Relaxed structures: Ge2Si3C7

Hydrostatic pressure was applied to Ge2Si3C7. The atoms and the lattice relaxed at each pressure.

Ge2Si3C7 (Amm2), unstable to distortion according to a learned potential, relaxed in rev-vdW-DF2 (Quantum ESPRESSO) (doubtful: the result may have an error that comes from the set-up or the analysis):
{"group": "Amm2", "cell": {"a": 6.591, "b": 2.937, "c": 16.585}, "sites": [["C", "2a", 0, 0, 0.3482], ["C", "2a", 0, 0, 0.5404], ["C", "2a", 0, 0, 0.8822], ["C", "2b", 0.5, 0, 0.0833], ["C", "2b", 0.5, 0, 0.3644], ["C", "2b", 0.5, 0, 0.4515], ["C", "2b", 0.5, 0, 0.9968], ["Ge", "2a", 0, 0, 0.6484], ["Ge", "2b", 0.5, 0, 0.6529], ["Si", "2a", 0, 0, 0.2424], ["Si", "2a", 0, 0, 0.988], ["Si", "2b", 0.5, 0, 0.8015]]}

Ge2Si3C7 (Amm2), unstable to distortion according to a learned potential, relaxed in optPBE-vdW (VASP) (doubtful: the result may have an error that comes from the set-up or the analysis):
{"group": "Amm2", "cell": {"a": 6.926, "b": 2.956, "c": 16.608}, "sites": [["C", "2a", 0, 0, 0.3485], ["C", "2a", 0, 0, 0.5407], ["C", "2a", 0, 0, 0.883], ["C", "2b", 0.5, 0, 0.0828], ["C", "2b", 0.5, 0, 0.3635], ["C", "2b", 0.5, 0, 0.4508], ["C", "2b", 0.5, 0, 0.9964], ["Ge", "2a", 0, 0, 0.6493], ["Ge", "2b", 0.5, 0, 0.6524], ["Si", "2a", 0, 0, 0.2427], ["Si", "2a", 0, 0, 0.9887], ["Si", "2b", 0.5, 0, 0.8012]]}

Ge2Si3C7 (Amm2), at 1 GPa, relaxed in r2SCAN+rVV10 (VASP) (doubtful: the result may have an error that comes from the set-up or the analysis):
{"group": "Amm2", "cell": {"a": 6.573, "b": 2.917, "c": 16.479}, "sites": [["C", "2a", 0, 0, 0.3479], ["C", "2a", 0, 0, 0.5402], ["C", "2a", 0, 0, 0.8824], ["C", "2b", 0.5, 0, 0.0838], ["C", "2b", 0.5, 0, 0.364], ["C", "2b", 0.5, 0, 0.4514], ["C", "2b", 0.5, 0, 0.997], ["Ge", "2a", 0, 0, 0.6482], ["Ge", "2b", 0.5, 0, 0.6533], ["Si", "2a", 0, 0, 0.2422], ["Si", "2a", 0, 0, 0.9881], ["Si", "2b", 0.5, 0, 0.8015]]}

Ge2Si3C7 (Amm2), at 1 GPa, relaxed in rev-vdW-DF2 (Quantum ESPRESSO) (doubtful: the result may have an error that comes from the set-up or the analysis):
{"group": "Amm2", "cell": {"a": 6.422, "b": 2.927, "c": 16.587}, "sites": [["C", "2a", 0, 0, 0.3503], ["C", "2a", 0, 0, 0.5421], ["C", "2a", 0, 0, 0.884], ["C", "2b", 0.5, 0, 0.0813], ["C", "2b", 0.5, 0, 0.3628], ["C", "2b", 0.5, 0, 0.4496], ["C", "2b", 0.5, 0, 0.995], ["Ge", "2a", 0, 0, 0.6499], ["Ge", "2b", 0.5, 0, 0.6513], ["Si", "2a", 0, 0, 0.2444], ["Si", "2a", 0, 0, 0.9897], ["Si", "2b", 0.5, 0, 0.7995]]}

Ge2Si3C7 (Amm2), at 1 GPa, relaxed in optPBE-vdW (VASP) (doubtful: the result may have an error that comes from the set-up or the analysis):
{"group": "Amm2", "cell": {"a": 6.728, "b": 2.949, "c": 16.597}, "sites": [["C", "2a", 0, 0, 0.1174], ["C", "2a", 0, 0, 0.4598], ["C", "2a", 0, 0, 0.6518], ["C", "2b", 0.5, 0, 0.0033], ["C", "2b", 0.5, 0, 0.5488], ["C", "2b", 0.5, 0, 0.636], ["C", "2b", 0.5, 0, 0.9168], ["Ge", "2a", 0, 0, 0.3513], ["Ge", "2b", 0.5, 0, 0.3471], ["Si", "2a", 0, 0, 0.0117], ["Si", "2a", 0, 0, 0.7576], ["Si", "2b", 0.5, 0, 0.1984]]}

Ge2Si3C7 (Amm2), at 2 GPa, relaxed in r2SCAN+rVV10 (VASP) (doubtful: the result may have an error that comes from the set-up or the analysis):
{"group": "Amm2", "cell": {"a": 6.435, "b": 2.91, "c": 16.473}, "sites": [["C", "2a", 0, 0, 0.1178], ["C", "2a", 0, 0, 0.4601], ["C", "2a", 0, 0, 0.6521], ["C", "2b", 0.5, 0, 0.0028], ["C", "2b", 0.5, 0, 0.5484], ["C", "2b", 0.5, 0, 0.6357], ["C", "2b", 0.5, 0, 0.9161], ["Ge", "2a", 0, 0, 0.3523], ["Ge", "2b", 0.5, 0, 0.3463], ["Si", "2a", 0, 0, 0.0122], ["Si", "2a", 0, 0, 0.7578], ["Si", "2b", 0.5, 0, 0.1985]]}

Ge2Si3C7 (Amm2), at 2 GPa, relaxed in rev-vdW-DF2 (Quantum ESPRESSO) (doubtful: the result may have an error that comes from the set-up or the analysis):
{"group": "Amm2", "cell": {"a": 6.306, "b": 2.919, "c": 16.587}, "sites": [["C", "2a", 0, 0, 0.116], ["C", "2a", 0, 0, 0.4579], ["C", "2a", 0, 0, 0.6496], ["C", "2b", 0.5, 0, 0.005], ["C", "2b", 0.5, 0, 0.5503], ["C", "2b", 0.5, 0, 0.6371], ["C", "2b", 0.5, 0, 0.9188], ["Ge", "2a", 0, 0, 0.3503], ["Ge", "2b", 0.5, 0, 0.3486], ["Si", "2a", 0, 0, 0.0104], ["Si", "2a", 0, 0, 0.7554], ["Si", "2b", 0.5, 0, 0.2006]]}

Ge2Si3C7 (Amm2), at 2 GPa, relaxed in optPBE-vdW (VASP) (doubtful: the result may have an error that comes from the set-up or the analysis):
{"group": "Amm2", "cell": {"a": 6.582, "b": 2.943, "c": 16.584}, "sites": [["C", "2a", 0, 0, 0.1179], ["C", "2a", 0, 0, 0.4602], ["C", "2a", 0, 0, 0.6522], ["C", "2b", 0.5, 0, 0.0028], ["C", "2b", 0.5, 0, 0.5484], ["C", "2b", 0.5, 0, 0.6355], ["C", "2b", 0.5, 0, 0.9164], ["Ge", "2a", 0, 0, 0.3519], ["Ge", "2b", 0.5, 0, 0.3465], ["Si", "2a", 0, 0, 0.0122], ["Si", "2a", 0, 0, 0.7579], ["Si", "2b", 0.5, 0, 0.198]]}

Ge2Si3C7 (Amm2), at 3 GPa, relaxed in r2SCAN+rVV10 (VASP) (doubtful: the result may have an error that comes from the set-up or the analysis):
{"group": "Amm2", "cell": {"a": 6.321, "b": 2.902, "c": 16.473}, "sites": [["C", "2a", 0, 0, 0.1175], ["C", "2a", 0, 0, 0.4598], ["C", "2a", 0, 0, 0.6516], ["C", "2b", 0.5, 0, 0.0031], ["C", "2b", 0.5, 0, 0.5487], ["C", "2b", 0.5, 0, 0.6359], ["C", "2b", 0.5, 0, 0.9166], ["Ge", "2a", 0, 0, 0.3522], ["Ge", "2b", 0.5, 0, 0.3465], ["Si", "2a", 0, 0, 0.012], ["Si", "2a", 0, 0, 0.7574], ["Si", "2b", 0.5, 0, 0.1989]]}

Ge2Si3C7 (Amm2), at 3 GPa, relaxed in rev-vdW-DF2 (Quantum ESPRESSO) (doubtful: the result may have an error that comes from the set-up or the analysis):
{"group": "Amm2", "cell": {"a": 6.21, "b": 2.913, "c": 16.578}, "sites": [["C", "2a", 0, 0, 0.1171], ["C", "2a", 0, 0, 0.4591], ["C", "2a", 0, 0, 0.6506], ["C", "2b", 0.5, 0, 0.0039], ["C", "2b", 0.5, 0, 0.5492], ["C", "2b", 0.5, 0, 0.6359], ["C", "2b", 0.5, 0, 0.9177], ["Ge", "2a", 0, 0, 0.3517], ["Ge", "2b", 0.5, 0, 0.3472], ["Si", "2a", 0, 0, 0.0115], ["Si", "2a", 0, 0, 0.7565], ["Si", "2b", 0.5, 0, 0.1995]]}

Ge2Si3C7 (Amm2), at 3 GPa, relaxed in optPBE-vdW (VASP) (doubtful: the result may have an error that comes from the set-up or the analysis):
{"group": "Amm2", "cell": {"a": 6.443, "b": 2.935, "c": 16.58}, "sites": [["C", "2a", 0, 0, 0.1177], ["C", "2a", 0, 0, 0.4601], ["C", "2a", 0, 0, 0.6519], ["C", "2b", 0.5, 0, 0.003], ["C", "2b", 0.5, 0, 0.5486], ["C", "2b", 0.5, 0, 0.6355], ["C", "2b", 0.5, 0, 0.9167], ["Ge", "2a", 0, 0, 0.352], ["Ge", "2b", 0.5, 0, 0.3465], ["Si", "2a", 0, 0, 0.0121], ["Si", "2a", 0, 0, 0.7576], ["Si", "2b", 0.5, 0, 0.1983]]}
